Relaxed structures: MoSiC2

The amount of Ga in MoSiC2 was varied, by putting it in place of one Si atom (site 1 of 2) in cells of 32 and 16 atoms. In each cell the atoms and the lattice relaxed.

Ga substituting for Si (site 1 of 2) in MoSiC2 (P3m1), 12.5% Ga, relaxed in r2SCAN (VASP):
{"group": "P3m1", "cell": {"a": 6.283, "c": 10.949}, "sites": [["C", "1a", 0, 0, 0.0027], ["C", "1a", 0, 0, 0.5001], ["C", "1b", "1/3", "2/3", 0.7573], ["C", "1c", "2/3", "1/3", 0.2341], ["C", "3d", 0.1668, 0.3336, 0.2311], ["C", "3d", 0.3254, 0.1627, 0.7743], ["C", "3d", 0.5018, 0.0037, 0.5093], ["C", "3d", 0.507, 0.0141, 0.0034], ["Ga", "1b", "1/3", "2/3", 0.9491], ["Mo", "1a", 0, 0, 0.6848], ["Mo", "1c", "2/3", "1/3", 0.4243], ["Mo", "3d", 0.1706, 0.3412, 0.4241], ["Mo", "3d", 0.5034, 0.0067, 0.6907], ["Si", "1a", 0, 0, 0.1774], ["Si", "3d", 0.3357, 0.1678, 0.95], ["Si", "3d", 0.5009, 0.0018, 0.1765]]}

Ga substituting for Si (site 1 of 2) in MoSiC2 (P3m1), 12.5% Ga, relaxed in PBE (VASP):
{"group": "P3m1", "cell": {"a": 6.299, "c": 11.007}, "sites": [["C", "1a", 0, 0, 0.0029], ["C", "1a", 0, 0, 0.5008], ["C", "1b", "1/3", "2/3", 0.7564], ["C", "1c", "2/3", "1/3", 0.2347], ["C", "3d", 0.1668, 0.3336, 0.2317], ["C", "3d", 0.3256, 0.1628, 0.7745], ["C", "3d", 0.5015, 0.0029, 0.509], ["C", "3d", 0.507, 0.0141, 0.0037], ["Ga", "1b", "1/3", "2/3", 0.949], ["Mo", "1a", 0, 0, 0.6848], ["Mo", "1c", "2/3", "1/3", 0.424], ["Mo", "3d", 0.1701, 0.3403, 0.4236], ["Mo", "3d", 0.5036, 0.0072, 0.6899], ["Si", "1a", 0, 0, 0.1776], ["Si", "3d", 0.3356, 0.1678, 0.9501], ["Si", "3d", 0.5009, 0.0019, 0.1769]]}

Ga substituting for Si (site 1 of 2) in MoSiC2 (P3m1), 25% Ga, relaxed in r2SCAN (VASP) (doubtful):
16
Lattice="3.1517 0 0 -1.5759 2.7295 0 0 0 22.0545" pbc="T T T"
Si 0 1.82 1.923
C 1.576 0.91 2.495
Mo 1.576 0.91 4.622
C 0 1.82 5.524
Mo 0 1.82 7.528
C 0 0 8.37
Ga 0 0 10.494
C 0 1.82 11.198
Si 0 1.82 13.051
C 1.576 0.91 13.688
Mo 1.576 0.91 15.767
C 0 1.82 16.663
Mo 0 1.82 18.649
C 0 0 19.555
Si 0 0 21.452
C 0 1.82 22.042

Ga substituting for Si (site 1 of 2) in MoSiC2 (P3m1), 25% Ga, relaxed in PBE (VASP):
16
Lattice="3.1583 0 0 -1.5791 2.7351 0 0 0 22.1901" pbc="T T T"
Si 0 1.823 1.937
C 1.579 0.912 2.516
Mo 1.579 0.912 4.64
C 0 1.823 5.554
Mo 0 1.823 7.561
C 0 0 8.412
Ga 0 0 10.55
C 0 1.823 11.273
Si 0 1.823 13.14
C 1.579 0.912 13.778
Mo 1.579 0.912 15.863
C 0 1.823 16.77
Mo 0 1.823 18.762
C 0 0 19.68
Si 0 0 21.589
C 0 1.823 22.183
